Computed properties of Zn2Cd2SeS3 (P1)

This crystal was derived from MgCdSe2 (Pc) by replacing 75% of the Se by S in an ordered pattern, then replacing Mg by Zn.

Method
We optimised the atoms and lattice with plane-wave r2SCAN in our DFT code. We then ran the hybrid HSE06 (VASP) on the result. For comparison we relaxed it with PBEsol (our DFT code).

Computing times, on virtual CPUs of a shared AMD EPYC server
Method | k-points | One run
r2SCAN (our DFT code) | 7×3×4 | 1.7 min on 1 CPU
PBEsol (our DFT code) | 7×3×4 | 56 s on 1 CPU
OFR2 (VASP) | 7×3×4 | not given
GLLB-SC (GPAW) | 7×3×4 | not given
DD-r2SCANH (VASP) | 4×2×2 | not given
HSE06 (VASP) | 4×2×2 | not given
One run is the wall time to compute the 8-atom cell from scratch, at fixed geometry with those k-points, plus any analysis of its bands, orbitals and charges, which differs between methods. One run of DD-r2SCANH (VASP) leaves out the run for its permittivity.

The formation energy's elemental references include the S8 molecule.

Structure
Triclinic, P1 (No. 1), with a = 3.861 Å, b = 6.361 Å, c = 7.350 Å, α = 89.5°, β = 88.9°, γ = 82.2°
Zn (0.954, 0.996, 0.879), (0.455, 0.518, 0.116)
S (0.504, 0.774, 0.891), (0.738, 0.188, 0.621), (0.239, 0.692, 0.384)
Se (0.010, 0.273, 0.104)
Cd (0.747, 0.584, 0.595), (0.264, 0.087, 0.410)

Properties
Property | r2SCAN | HSE06 | PBEsol
Band gap (eV) | 1.62 | 2.19 | 1.07
Formation energy (eV/atom) | −0.787 | n/a | −0.614
Volume per atom (Å³) | 22.35 | n/a | 21.80
Mean static permittivity | 10.6 | n/a | n/a
Bulk modulus (GPa) | n/a | n/a | 62
Harmonic-mean electron mass (m_e) | 0.146 | n/a | 0.112

In r2SCAN the gap is direct; the valence edge is mainly S p and Se p; the conduction edge is mainly Cd s, Zn s and S s. Local-orbital BLYP in the program SIESTA disagrees on the volume per atom, giving 25.02 Å³.

Stability
At 0 K, r2SCAN finds no imaginary vibration at the zone centre.